Relaxed structures: BAs

One point defect at a time was put into BAs: B vacancy; B-on-As antisite; As interstitial. The perfect cell has 32 atoms. Its lattice was held, and the atoms relaxed.

A neutral B vacancy in BAs (F-43m), 32-atom cell, spin-polarized, relaxed in PBE (Quantum ESPRESSO):
{"group": "I-43m", "cell": {"a": 9.639}, "sites": [["As", "8c", 0.1243, 0.1243, 0.8757], ["As", "24g", 0.1248, 0.1248, 0.3743], ["B", "6b", 0, 0, 0.5], ["B", "24g", 0.0002, 0.2495, 0.7505]]}

A neutral B-on-As antisite in BAs (F-43m), 32-atom cell, relaxed in PBE (Quantum ESPRESSO):
{"group": "I-43m", "cell": {"a": 9.639}, "sites": [["As", "6b", 0, 0, 0.5], ["As", "24g", 0.0005, 0.2461, 0.2461], ["B", "2a", 0, 0, 0], ["B", "8c", 0.1095, 0.1095, 0.1095], ["B", "24g", 0.1252, 0.3732, 0.3732]]}

A neutral As interstitial in BAs (F-43m), 32-atom cell, spin-polarized, relaxed in PBE (Quantum ESPRESSO):
33
Lattice="4.8196 -4.8196 -4.8196 4.8196 4.8196 4.8196 4.8196 -4.8196 4.8196" pbc="T T T"
B 4.533 -2.53 -2.526
B 7.214 -4.784 -2.336
As 6.055 -6.035 -1.231
As 5.02 -1.497 -0.847
B 4.896 -4.785 -0.127
B 7.581 -2.533 0.063
As 8.371 -6.027 1.132
As 6.059 -3.55 1.11
As 10.871 -8.369 1.246
As 8.56 -1.207 1.224
As 3.506 -1.173 1.3
B 7.187 -0.112 2.336
B 7.208 -4.797 2.359
B 4.87 -2.354 2.373
B 9.693 -2.425 2.431
As 11.907 -6.305 3.216
As 8.304 1.072 3.544
As 6.056 -6.022 3.588
As 3.752 -3.541 3.598
As 8.358 -3.541 3.578
As 6.055 -1.241 3.588
As 3.807 1.073 3.63
B 12.057 -2.425 4.745
B 4.903 -4.796 4.817
B 7.241 -2.354 4.802
B 4.923 -0.111 4.838
B 7.204 2.384 4.811
B 9.388 -4.648 4.902
As 10.869 -3.66 5.947
As 8.603 -1.174 5.877
As 6.06 1.16 6.046
B 7.542 0.171 7.09
B 9.726 -2.436 7.184
